Relaxed structures: Sr2CaPbTe4

One point defect at a time was put into Sr2CaPbTe4: Te vacancy (next to 1 Ca, 2 Pb and 3 Sr); Pb vacancy; O interstitial. The perfect cell has 32 atoms. Its lattice was held, and the atoms relaxed.

Sr2CaPbTe4 (P2/m), relaxed in PBEsol (VASP):
{"group": "P2/m", "cell": {"a": 7.958, "b": 4.595, "c": 7.982, "beta": 109.43}, "sites": [["Ca", "1e", 0.5, 0.5, 0], ["Pb", "1g", 0.5, 0, 0.5], ["Sr", "1a", 0, 0, 0], ["Sr", "1f", 0, 0.5, 0.5], ["Te", "2m", 0.2608, 0, 0.7569], ["Te", "2n", 0.2584, 0.5, 0.249]]}

A neutral Te vacancy (next to 1 Ca, 2 Pb and 3 Sr) in Sr2CaPbTe4 (P2/m), 32-atom cell, relaxed in r2SCAN (VASP):
31
Lattice="5.3751 0 7.634 -8.0719 9.324 -0.0034 -8.0719 -9.324 -0.0034" pbc="T T T"
Ca -12.088 -2.318 0.006
Ca -4.016 -2.344 0.009
Sr -8.049 -0.007 0.026
Ca -4.054 2.331 0.02
Sr -8.049 4.669 0.026
Te -2.775 -4.696 1.868
Te -6.653 -2.391 1.92
Te -10.847 0.034 1.865
Te -2.718 0.022 1.878
Te -6.651 2.331 1.919
Te -2.718 4.64 1.878
Te -6.653 7.053 1.92
Pb -5.54 -8.908 3.621
Pb -5.54 -5.078 3.621
Sr -9.427 -2.325 3.838
Sr -1.355 -2.337 3.841
Pb -5.366 -0.048 3.837
Sr -9.404 2.331 3.811
Pb -5.366 4.71 3.837
Sr -1.352 2.331 3.888
Te -4.107 -2.275 5.744
Te -4.067 2.331 5.711
Te -4.107 6.937 5.744
Te -4.092 -6.993 5.761
Te -7.989 -4.669 5.777
Te -8.018 0.036 5.828
Te 0.083 0.007 5.781
Te -8.018 4.626 5.828
Sr -2.755 -4.548 7.564
Ca -6.573 2.331 7.572
Sr -2.755 9.21 7.564

A neutral Te vacancy (next to 1 Ca, 2 Pb and 3 Sr) in Sr2CaPbTe4 (P2/m), 32-atom cell, relaxed in PBEsol (VASP):
31
Lattice="5.2996 0 7.5302 -7.9579 9.1901 -0.0039 -7.9579 -9.1901 -0.0039" pbc="T T T"
Ca -11.916 -2.29 0.005
Ca -3.958 -2.305 0.009
Sr -7.943 -0.022 0.015
Ca -3.995 2.298 0.014
Sr -7.943 4.617 0.015
Te -2.738 -4.621 1.841
Te -10.695 0.026 1.837
Te -6.55 -2.355 1.901
Te -2.688 0.021 1.852
Te -6.558 2.298 1.888
Te -2.688 4.574 1.852
Te -6.55 6.95 1.901
Pb -5.452 -8.823 3.576
Pb -5.452 -4.962 3.576
Sr -9.294 -2.29 3.785
Sr -1.336 -2.305 3.789
Pb -5.292 -0.036 3.785
Sr -9.275 2.298 3.758
Sr -1.322 2.298 3.823
Pb -5.292 4.631 3.785
Te -4.063 -2.289 5.647
Te -4.014 2.298 5.638
Te -4.063 6.884 5.647
Te -4.039 -6.893 5.678
Te -7.874 -4.598 5.698
Te -7.895 0.031 5.743
Te 0.084 0.003 5.702
Te -7.895 4.564 5.743
Sr -2.697 -4.516 7.485
Ca -6.505 2.298 7.483
Sr -2.697 9.111 7.485

A neutral Pb vacancy in Sr2CaPbTe4 (P2/m), 32-atom cell, spin-polarized, relaxed in r2SCAN (VASP):
{"group": "C2/m", "cell": {"a": 16.144, "b": 18.648, "c": 9.336, "beta": 125.17}, "sites": [["Ca", "8j", 0.2483, 0.1243, 0.9973], ["Pb", "2d", 0, 0.5, 0.5], ["Pb", "4h", 0, 0.2447, 0.5], ["Sr", "2a", 0, 0, 0], ["Sr", "2b", 0, 0.5, 0], ["Sr", "4g", 0, 0.251, 0], ["Sr", "8j", 0.2466, 0.124, 0.4995], ["Te", "4i", 0.2478, 0.5, 0.7555], ["Te", "4i", 0.25, 0, 0.7609], ["Te", "8j", 0.0041, 0.3754, 0.75], ["Te", "8j", 0.0059, 0.1265, 0.7553], ["Te", "8j", 0.2477, 0.2505, 0.756]]}

A neutral Pb vacancy in Sr2CaPbTe4 (P2/m), 32-atom cell, spin-polarized, relaxed in PBEsol (VASP) (doubtful):
{"group": "C2/m", "cell": {"a": 15.916, "b": 18.38, "c": 9.208, "beta": 125.16}, "sites": [["Ca", "8j", 0.2488, 0.1243, 0.9974], ["Pb", "2d", 0, 0.5, 0.5], ["Pb", "4h", 0, 0.2451, 0.5], ["Sr", "2a", 0, 0, 0], ["Sr", "2b", 0, 0.5, 0], ["Sr", "4g", 0, 0.2499, 0], ["Sr", "8j", 0.2462, 0.124, 0.4996], ["Te", "4i", 0.2476, 0.5, 0.7556], ["Te", "4i", 0.2489, 0, 0.76], ["Te", "8j", 0.0038, 0.375, 0.7495], ["Te", "8j", 0.0066, 0.1254, 0.7546], ["Te", "8j", 0.2477, 0.2509, 0.7565]]}

A neutral O interstitial in Sr2CaPbTe4 (P2/m), 32-atom cell, relaxed in r2SCAN (VASP):
33
Lattice="5.3751 0 7.634 -8.0719 9.324 -0.0034 -8.0719 -9.324 -0.0034" pbc="T T T"
Sr -8.132 -4.468 0.091
Sr -8.132 -0.202 0.091
O -8.128 -2.335 1.373
Te -2.798 -4.64 1.808
Te -2.798 -0.03 1.808
Te -10.955 0.052 1.82
Te -2.883 4.602 1.824
Te -6.733 -6.974 1.871
Te -6.733 2.304 1.871
Te -6.678 6.989 1.903
Te -6.207 -2.335 2.012
Sr -9.35 -2.335 3.552
Sr -1.406 -2.335 3.78
Pb 2.654 0.021 3.81
Sr -9.484 2.348 3.788
Sr -1.412 2.306 3.791
Pb -5.418 4.633 3.807
Pb -5.379 -4.853 3.917
Pb -5.379 0.183 3.917
Te -4.199 -2.335 5.629
Te -4.021 6.989 5.611
Te -8.052 -4.666 5.703
Te -8.052 -0.004 5.703
Te -4.102 -7.02 5.807
Te -0.02 -4.644 5.765
Te -0.02 -0.026 5.765
Te -4.102 2.349 5.807
Ca 1.472 -2.335 7.412
Ca -6.789 -2.335 7.58
Ca 1.27 2.293 7.604
Ca -6.802 2.361 7.601
Sr -2.697 4.683 7.623
Sr -2.697 9.295 7.623

A neutral O interstitial in Sr2CaPbTe4 (P2/m), 32-atom cell, relaxed in PBEsol (VASP):
33
Lattice="5.2996 0 7.5302 -7.9579 9.1901 -0.0039 -7.9579 -9.1901 -0.0039" pbc="T T T"
Sr -7.958 4.629 -0.002
Sr -7.958 9.148 -0.002
Sr -8.011 -4.404 0.092
Sr -8.011 -0.199 0.092
O -8.009 -2.302 1.354
Te -6.64 -6.877 1.843
Te -2.779 -4.567 1.778
Te -2.779 -0.036 1.778
Te -10.805 0.051 1.792
Te -6.64 2.274 1.843
Te -2.847 4.536 1.796
Te -6.576 6.889 1.896
Te -6.067 -2.302 1.976
Sr -9.203 -2.302 3.502
Sr -1.393 -2.302 3.726
Sr -9.359 2.311 3.732
Sr -1.401 2.276 3.736
Pb 2.612 0.032 3.77
Pb -5.346 4.555 3.766
Pb -5.302 -4.788 3.863
Pb -5.302 0.185 3.863
Te -4.149 -2.302 5.546
Te -3.948 6.889 5.517
Te -7.942 -4.597 5.627
Te -7.942 -0.006 5.627
Te -4.04 -6.925 5.745
Te -0.022 -4.583 5.681
Te -0.022 -0.02 5.681
Te -4.04 2.322 5.745
Ca 1.463 -2.302 7.281
Ca -6.693 -2.302 7.481
Ca -6.71 2.321 7.491
Ca 1.248 2.266 7.495
